Relaxed structures: ZrSn4S6Se4

In ZrSn4S6Se4, one S atom in 18 (site 4 of 6) was replaced by N, P or Te. All runs used one cell of 45 atoms, in which the atoms and the lattice relaxed.

ZrSn4S6Se4 (P3m1), relaxed in r2SCAN+D3(BJ):
{"group": "P3m1", "cell": {"a": 3.723, "c": 30.204}, "sites": [["S", "1b", "1/3", "2/3", 0.1518], ["S", "1b", "1/3", "2/3", 0.3455], ["S", "1b", "1/3", "2/3", 0.7505], ["S", "1c", "2/3", "1/3", 0.0535], ["S", "1c", "2/3", "1/3", 0.2471], ["S", "1c", "2/3", "1/3", 0.6521], ["Se", "1b", "1/3", "2/3", 0.5512], ["Se", "1b", "1/3", "2/3", 0.9526], ["Se", "1c", "2/3", "1/3", 0.4464], ["Se", "1c", "2/3", "1/3", 0.8502], ["Sn", "1a", 0, 0, 0.0055], ["Sn", "1a", 0, 0, 0.1994], ["Sn", "1a", 0, 0, 0.3934], ["Sn", "1a", 0, 0, 0.6042], ["Zr", "1a", 0, 0, 0.7965]]}

ZrSn4S6Se4 (P3m1), relaxed in rVV10:
{"group": "P3m1", "cell": {"a": 3.801, "c": 29.736}, "sites": [["S", "1b", "1/3", "2/3", 0.1502], ["S", "1b", "1/3", "2/3", 0.3427], ["S", "1b", "1/3", "2/3", 0.75], ["S", "1c", "2/3", "1/3", 0.0568], ["S", "1c", "2/3", "1/3", 0.249], ["S", "1c", "2/3", "1/3", 0.6533], ["Se", "1b", "1/3", "2/3", 0.5483], ["Se", "1b", "1/3", "2/3", 0.9519], ["Se", "1c", "2/3", "1/3", 0.4477], ["Se", "1c", "2/3", "1/3", 0.8515], ["Sn", "1a", 0, 0, 0.0071], ["Sn", "1a", 0, 0, 0.1996], ["Sn", "1a", 0, 0, 0.3923], ["Sn", "1a", 0, 0, 0.6035], ["Zr", "1a", 0, 0, 0.7963]]}

ZrSn4S6Se4 (P3m1), relaxed in HSE06+D3(BJ):
{"group": "P3m1", "cell": {"a": 3.68, "c": 29.08}, "sites": [["S", "1b", "1/3", "2/3", 0.1503], ["S", "1b", "1/3", "2/3", 0.3446], ["S", "1b", "1/3", "2/3", 0.7487], ["S", "1c", "2/3", "1/3", 0.0544], ["S", "1c", "2/3", "1/3", 0.2486], ["S", "1c", "2/3", "1/3", 0.6536], ["Se", "1b", "1/3", "2/3", 0.5494], ["Se", "1b", "1/3", "2/3", 0.9503], ["Se", "1c", "2/3", "1/3", 0.4488], ["Se", "1c", "2/3", "1/3", 0.8523], ["Sn", "1a", 0, 0, 0.005], ["Sn", "1a", 0, 0, 0.1994], ["Sn", "1a", 0, 0, 0.3939], ["Sn", "1a", 0, 0, 0.6042], ["Zr", "1a", 0, 0, 0.7965]]}

N substituting for S (site 4 of 6) in ZrSn4S6Se4 (P3m1), 1 in 18, spin-polarized, relaxed in r2SCAN+D3(BJ):
{"group": "P31m", "cell": {"a": 6.431, "c": 30.083}, "sites": [["N", "1a", 0, 0, 0.7719], ["S", "1a", 0, 0, 0.3482], ["S", "1a", 0, 0, 0.9444], ["S", "2b", "1/3", "2/3", 0.3482], ["S", "2b", "1/3", "2/3", 0.75], ["S", "2b", "1/3", "2/3", 0.9445], ["S", "3c", 0, 0.6599, 0.846], ["S", "3c", 0, 0.6667, 0.2493], ["S", "3c", 0, 0.6691, 0.6566], ["Se", "1a", 0, 0, 0.149], ["Se", "1a", 0, 0, 0.5547], ["Se", "2b", "1/3", "2/3", 0.149], ["Se", "2b", "1/3", "2/3", 0.5553], ["Se", "3c", 0, 0.6666, 0.4497], ["Se", "3c", 0, 0.6667, 0.046], ["Sn", "3c", 0, 0.3237, 0.7979], ["Sn", "3c", 0, 0.3325, 0.6084], ["Sn", "3c", 0, 0.3333, 0.9927], ["Sn", "3c", 0, 0.3334, 0.3963], ["Zr", "3c", 0, 0.3333, 0.2029]]}

N substituting for S (site 4 of 6) in ZrSn4S6Se4 (P3m1), 1 in 18, spin-polarized, relaxed in rVV10:
{"group": "P31m", "cell": {"a": 6.569, "c": 29.518}, "sites": [["N", "1a", 0, 0, 0.7701], ["S", "1a", 0, 0, 0.3473], ["S", "1a", 0, 0, 0.94], ["S", "2b", "1/3", "2/3", 0.3472], ["S", "2b", "1/3", "2/3", 0.7476], ["S", "2b", "1/3", "2/3", 0.9402], ["S", "3c", 0, 0.6587, 0.8473], ["S", "3c", 0, 0.6667, 0.2498], ["S", "3c", 0, 0.6708, 0.6608], ["Se", "1a", 0, 0, 0.1472], ["Se", "1a", 0, 0, 0.5541], ["Se", "2b", "1/3", "2/3", 0.1472], ["Se", "2b", "1/3", "2/3", 0.5551], ["Se", "3c", 0, 0.6664, 0.4532], ["Se", "3c", 0, 0.6665, 0.0461], ["Sn", "3c", 0, 0.3213, 0.7972], ["Sn", "3c", 0, 0.3318, 0.6106], ["Sn", "3c", 0, 0.3331, 0.9903], ["Sn", "3c", 0, 0.3335, 0.3974], ["Zr", "3c", 0, 0.3333, 0.2029]]}

N substituting for S (site 4 of 6) in ZrSn4S6Se4 (P3m1), 1 in 18, spin-polarized, relaxed in HSE06+D3(BJ):
{"group": "P31m", "cell": {"a": 6.359, "c": 28.982}, "sites": [["N", "1a", 0, 0, 0.2295], ["S", "1a", 0, 0, 0.0565], ["S", "1a", 0, 0, 0.6533], ["S", "2b", "1/3", "2/3", 0.0563], ["S", "2b", "1/3", "2/3", 0.2515], ["S", "2b", "1/3", "2/3", 0.6533], ["S", "3c", 0, 0.3302, 0.3425], ["S", "3c", 0, 0.3333, 0.7488], ["S", "3c", 0, 0.3398, 0.1526], ["Se", "1a", 0, 0, 0.4477], ["Se", "1a", 0, 0, 0.853], ["Se", "2b", "1/3", "2/3", 0.447], ["Se", "2b", "1/3", "2/3", 0.853], ["Se", "3c", 0, 0.3333, 0.9516], ["Se", "3c", 0, 0.3335, 0.5486], ["Sn", "3c", 0, 0.6666, 0.6037], ["Sn", "3c", 0, 0.6667, 0.0067], ["Sn", "3c", 0, 0.6676, 0.3922], ["Sn", "3c", 0, 0.6759, 0.2022], ["Zr", "3c", 0, 0.6667, 0.797]]}

P substituting for S (site 4 of 6) in ZrSn4S6Se4 (P3m1), 1 in 18, spin-polarized, relaxed in r2SCAN+D3(BJ):
{"group": "P31m", "cell": {"a": 6.474, "c": 29.888}, "sites": [["P", "1a", 0, 0, 0.7531], ["S", "1a", 0, 0, 0.3489], ["S", "1a", 0, 0, 0.9442], ["S", "2b", "1/3", "2/3", 0.3489], ["S", "2b", "1/3", "2/3", 0.75], ["S", "2b", "1/3", "2/3", 0.9442], ["S", "3c", 0, 0.6644, 0.8467], ["S", "3c", 0, 0.6667, 0.2495], ["S", "3c", 0, 0.6692, 0.6578], ["Se", "1a", 0, 0, 0.1493], ["Se", "1a", 0, 0, 0.5556], ["Se", "2b", "1/3", "2/3", 0.1493], ["Se", "2b", "1/3", "2/3", 0.5563], ["Se", "3c", 0, 0.6666, 0.4505], ["Se", "3c", 0, 0.6667, 0.0458], ["Sn", "3c", 0, 0.3321, 0.6095], ["Sn", "3c", 0, 0.3333, 0.9924], ["Sn", "3c", 0, 0.3334, 0.3971], ["Sn", "3c", 0, 0.3413, 0.798], ["Zr", "3c", 0, 0.3333, 0.2033]]}

P substituting for S (site 4 of 6) in ZrSn4S6Se4 (P3m1), 1 in 18, spin-polarized, relaxed in HSE06+D3(BJ):
{"group": "P31m", "cell": {"a": 6.401, "c": 28.753}, "sites": [["P", "1a", 0, 0, 0.7506], ["S", "1a", 0, 0, 0.3476], ["S", "1a", 0, 0, 0.9429], ["S", "2b", "1/3", "2/3", 0.3476], ["S", "2b", "1/3", "2/3", 0.7481], ["S", "2b", "1/3", "2/3", 0.9429], ["S", "3c", 0, 0.6651, 0.8478], ["S", "3c", 0, 0.6667, 0.2514], ["S", "3c", 0, 0.6703, 0.6595], ["Se", "1a", 0, 0, 0.147], ["Se", "1a", 0, 0, 0.5537], ["Se", "2b", "1/3", "2/3", 0.147], ["Se", "2b", "1/3", "2/3", 0.5546], ["Se", "3c", 0, 0.6665, 0.4526], ["Se", "3c", 0, 0.6667, 0.0479], ["Sn", "3c", 0, 0.3318, 0.6096], ["Sn", "3c", 0, 0.3333, 0.9926], ["Sn", "3c", 0, 0.3334, 0.3973], ["Sn", "3c", 0, 0.3408, 0.7976], ["Zr", "3c", 0, 0.3333, 0.2032]]}

Te substituting for S (site 4 of 6) in ZrSn4S6Se4 (P3m1), 1 in 18, relaxed in r2SCAN+D3(BJ):
{"group": "P31m", "cell": {"a": 6.474, "c": 30.452}, "sites": [["S", "1a", 0, 0, 0.0504], ["S", "1a", 0, 0, 0.6534], ["S", "2b", "1/3", "2/3", 0.0505], ["S", "2b", "1/3", "2/3", 0.2421], ["S", "2b", "1/3", "2/3", 0.6534], ["S", "3c", 0, 0.3312, 0.1474], ["S", "3c", 0, 0.3333, 0.7509], ["S", "3c", 0, 0.3354, 0.3501], ["Se", "1a", 0, 0, 0.4497], ["Se", "1a", 0, 0, 0.8493], ["Se", "2b", "1/3", "2/3", 0.4501], ["Se", "2b", "1/3", "2/3", 0.8493], ["Se", "3c", 0, 0.3333, 0.5537], ["Se", "3c", 0, 0.3333, 0.9507], ["Sn", "3c", 0, 0.6585, 0.1947], ["Sn", "3c", 0, 0.6663, 0.3976], ["Sn", "3c", 0, 0.6666, 0.0031], ["Sn", "3c", 0, 0.6667, 0.6061], ["Te", "1a", 0, 0, 0.2548], ["Zr", "3c", 0, "2/3", 0.7963]]}

Te substituting for S (site 4 of 6) in ZrSn4S6Se4 (P3m1), 1 in 18, relaxed in rVV10:
{"group": "P31m", "cell": {"a": 6.611, "c": 29.938}, "sites": [["S", "1a", 0, 0, 0.0538], ["S", "1a", 0, 0, 0.6547], ["S", "2b", "1/3", "2/3", 0.0539], ["S", "2b", "1/3", "2/3", 0.2441], ["S", "2b", "1/3", "2/3", 0.6546], ["S", "3c", 0, 0.3315, 0.1457], ["S", "3c", 0, "1/3", 0.7503], ["S", "3c", 0, 0.3364, 0.3471], ["Se", "1a", 0, 0, 0.4508], ["Se", "1a", 0, 0, 0.8506], ["Se", "2b", "1/3", "2/3", 0.4515], ["Se", "2b", "1/3", "2/3", 0.8506], ["Se", "3c", 0, 0.3332, 0.5507], ["Se", "3c", 0, 0.3333, 0.95], ["Sn", "3c", 0, 0.6573, 0.1948], ["Sn", "3c", 0, 0.666, 0.3965], ["Sn", "3c", 0, 0.6666, 0.0046], ["Sn", "3c", 0, 0.6668, 0.6054], ["Te", "1a", 0, 0, 0.2573], ["Zr", "3c", 0, "2/3", 0.7961]]}

Te substituting for S (site 4 of 6) in ZrSn4S6Se4 (P3m1), 1 in 18, relaxed in HSE06+D3(BJ):
{"group": "P31m", "cell": {"a": 6.398, "c": 29.295}, "sites": [["S", "1a", 0, 0, 0.3455], ["S", "1a", 0, 0, 0.9479], ["S", "2b", "1/3", "2/3", 0.3455], ["S", "2b", "1/3", "2/3", 0.7557], ["S", "2b", "1/3", "2/3", 0.9479], ["S", "3c", 0, 0.6638, 0.6516], ["S", "3c", 0, 0.6667, 0.251], ["S", "3c", 0, 0.6687, 0.8537], ["Se", "1a", 0, 0, 0.1485], ["Se", "1a", 0, 0, 0.5487], ["Se", "2b", "1/3", "2/3", 0.1485], ["Se", "2b", "1/3", "2/3", 0.5482], ["Se", "3c", 0, 0.6668, 0.051], ["Se", "3c", 0, 0.6668, 0.4486], ["Sn", "3c", 0, 0.3333, 0.3943], ["Sn", "3c", 0, 0.3334, 0.9968], ["Sn", "3c", 0, 0.3337, 0.6026], ["Sn", "3c", 0, 0.3415, 0.8049], ["Te", "1a", 0, 0, 0.7432], ["Zr", "3c", 0, 0.3333, 0.2037]]}
